Relaxed structures: Ba4AgAuO6

In Ba4AgAuO6 at 20 GPa, every Ba atom was replaced by Ca, Sr or Pb. Each began in the structure of Ba4AgAuO6, and the atoms and the lattice relaxed at 20 GPa within its symmetry.

Ca4AgAuO6 (Cmcm), at 20 GPa, relaxed in r2SCAN (VASP):
{"group": "Cmcm", "cell": {"a": 12.078, "b": 4.934, "c": 9.568}, "sites": [["Ag", "4c", 0, 0.3197, 0.25], ["Au", "4a", 0, 0, 0], ["Ca", "8e", 0.1502, 0.5, 0], ["Ca", "8g", 0.15, 0.1088, 0.75], ["O", "8e", 0.1656, 0, 0], ["O", "8f", 0, 0.3191, 0.6165], ["O", "8g", 0.1715, 0.3825, 0.25]]}

Ca4AgAuO6 (Cmcm), at 20 GPa, relaxed in PBEsol (VASP):
{"group": "Cmcm", "cell": {"a": 11.97, "b": 4.913, "c": 9.49}, "sites": [["Ag", "4c", 0, 0.3197, 0.25], ["Au", "4a", 0, 0, 0], ["Ca", "8e", 0.1499, 0.5, 0], ["Ca", "8g", 0.1502, 0.1081, 0.75], ["O", "8e", 0.1663, 0, 0], ["O", "8f", 0, 0.32, 0.6172], ["O", "8g", 0.1713, 0.3804, 0.25]]}

Sr4AgAuO6 (Cmcm), at 20 GPa, relaxed in r2SCAN (VASP):
{"group": "Cmcm", "cell": {"a": 12.514, "b": 5.152, "c": 10.014}, "sites": [["Ag", "4c", 0, 0.3451, 0.25], ["Au", "4a", 0, 0, 0], ["O", "8e", 0.1606, 0, 0], ["O", "8f", 0, 0.3051, 0.6156], ["O", "8g", 0.1665, 0.3832, 0.25], ["Sr", "8e", 0.1496, 0.5, 0], ["Sr", "8g", 0.148, 0.0981, 0.75]]}

Sr4AgAuO6 (Cmcm), at 20 GPa, relaxed in PBEsol (VASP):
{"group": "Cmcm", "cell": {"a": 12.41, "b": 5.122, "c": 9.934}, "sites": [["Ag", "4c", 0, 0.3446, 0.25], ["Au", "4a", 0, 0, 0], ["O", "8e", 0.1612, 0, 0], ["O", "8f", 0, 0.306, 0.6164], ["O", "8g", 0.1662, 0.3823, 0.25], ["Sr", "8e", 0.1495, 0.5, 0], ["Sr", "8g", 0.1481, 0.0976, 0.75]]}

Pb4AgAuO6 (Cmcm), at 20 GPa, relaxed in r2SCAN (VASP):
{"group": "Cmcm", "cell": {"a": 12.91, "b": 5.229, "c": 9.893}, "sites": [["Ag", "4c", 0, 0.3318, 0.25], ["Au", "4a", 0, 0, 0], ["O", "8e", 0.1557, 0, 0], ["O", "8f", 0, 0.3216, 0.6057], ["O", "8g", 0.1658, 0.3537, 0.25], ["Pb", "8e", 0.1496, 0.5, 0], ["Pb", "8g", 0.1545, 0.0881, 0.75]]}

Pb4AgAuO6 (Cmcm), at 20 GPa, relaxed in PBEsol (VASP):
{"group": "Cmcm", "cell": {"a": 12.817, "b": 5.174, "c": 9.831}, "sites": [["Ag", "4c", 0, 0.3263, 0.25], ["Au", "4a", 0, 0, 0], ["O", "8e", 0.1568, 0, 0], ["O", "8f", 0, 0.3217, 0.6086], ["O", "8g", 0.1642, 0.3553, 0.25], ["Pb", "8e", 0.1503, 0.5, 0], ["Pb", "8g", 0.1536, 0.0943, 0.75]]}
